Relaxed structures: Ag2O

In Ag2O, every Ag atom was replaced by Na, Cu or Au. Each began in the structure of Ag2O, and the atoms and the lattice relaxed within its symmetry.

Ag2O (Pn-3m), relaxed in PBEsol+D3 (SIESTA):
{"group": "Pn-3m", "origin": 2, "cell": {"a": 4.717}, "sites": [["Ag", "4c", 0, 0, 0.5], ["O", "2a", 0.25, 0.25, 0.25]]}

Na2O (Pn-3m), unstable to distortion according to a learned potential, relaxed in PBEsol (ABINIT):
{"group": "Pn-3m", "origin": 2, "cell": {"a": 4.997}, "sites": [["Na", "4c", 0, 0, 0.5], ["O", "2a", 0.25, 0.25, 0.25]]}

Na2O (Pn-3m), unstable to distortion according to a learned potential, relaxed in PBEsol+D3 (SIESTA):
{"group": "Pn-3m", "origin": 2, "cell": {"a": 4.974}, "sites": [["Na", "4c", 0, 0, 0.5], ["O", "2a", 0.25, 0.25, 0.25]]}

Cu2O (Pn-3m), relaxed in PBEsol+D3 (SIESTA):
{"group": "Pn-3m", "origin": 2, "cell": {"a": 4.207}, "sites": [["Cu", "4c", 0, 0, 0.5], ["O", "2a", 0.25, 0.25, 0.25]]}

Au2O (Pn-3m), relaxed in WC (Quantum ESPRESSO):
{"group": "Pn-3m", "origin": 2, "cell": {"a": 4.692}, "sites": [["Au", "4c", 0, 0, 0.5], ["O", "2a", 0.25, 0.25, 0.25]]}

Au2O (Pn-3m), relaxed in PBEsol+D3 (SIESTA):
{"group": "Pn-3m", "origin": 2, "cell": {"a": 4.694}, "sites": [["Au", "4c", 0, 0, 0.5], ["O", "2a", 0.25, 0.25, 0.25]]}

Na2O (Pn-3m), held on the lattice of Ag2O, relaxed in PBEsol+D3 (SIESTA):
{"group": "Pn-3m", "origin": 2, "cell": {"a": 4.717}, "sites": [["Na", "4c", 0, 0, 0.5], ["O", "2a", 0.25, 0.25, 0.25]]}
